Computed properties of BaSr2Tl3S3Cl3 (Cm)

This crystal was modelled from SrTlSCl (R3m) by replacing 33.3% of the Sr by Ba in an ordered pattern.

Our DFT code relaxed the cell in r2SCAN+rVV10, with our DFT code's soft PAW datasets, plane waves to 500 eV, Gaussian smearing of 0.02 eV. That geometry also served for the hybrid HSE06 (VASP). A copy was also relaxed with rVV10 (our DFT code).

Computing times, on virtual CPUs of a shared AMD EPYC server
Method | k-points | One run
r2SCAN+rVV10 (our DFT code) | 4×4×4 | 64 s on 2 CPUs
r2SCAN+rVV10 (VASP) | 4×4×4 | not given
rVV10 (our DFT code) | 4×4×4 | 63 s on 1 CPU
SCAN (VASP) | 4×4×4 | not given
HSE06 (VASP) | 3×3×2 | not given
sX-LDA (VASP) | 2×2×2 | not given
One run is the wall time to compute the 12-atom cell from scratch, at fixed geometry with those k-points, plus any analysis of its bands, orbitals and charges, which differs between methods. Semilocal runs correct the energies, forces and stresses of sX-LDA (VASP) for a coarse k-mesh, and a single run's time leaves them out.

Spin-orbit coupling is left out of the properties listed below, though the crystal holds Tl. The formation energy's elemental references include the S8 molecule.

data_BaSr2Tl3S3Cl3
_symmetry_space_group_name_H-M 'Cm'
_symmetry_Int_Tables_number 8
_cell_length_a 7.488
_cell_length_b 12.968
_cell_length_c 8.097
_cell_angle_alpha 90
_cell_angle_beta 107.98
_cell_angle_gamma 90
loop_
_atom_site_label
_atom_site_fract_x
_atom_site_fract_y
_atom_site_fract_z
S1 0.6005 0 0.7878
S2 0.0937 0.1658 0.7875
Cl1 0.3037 0.1833 0.363
Cl2 0.7556 0 0.364
Ba1 0.1841 0 0.5498
Sr1 0.1946 0.3329 0.5858
Tl1 0.0061 0 0.0095
Tl2 0.0041 0.3348 0.016

Property | r2SCAN+rVV10 | HSE06 | rVV10
Band gap (eV) | 3.04 | 3.47 | 2.46
Formation energy (eV/atom) | −1.867 | n/a | −1.753
Volume per atom (Å³) | 31.16 | n/a | 31.71
Bulk modulus (GPa) | n/a | n/a | 26
Harmonic-mean electron mass (m_e) | 0.351 | n/a | 0.321
Harmonic-mean hole mass (m_e) | 0.91 | n/a | 0.87

In r2SCAN+rVV10 the gap is direct in this ordered cell.

At 0 K, r2SCAN+rVV10 finds no imaginary vibration at the zone centre.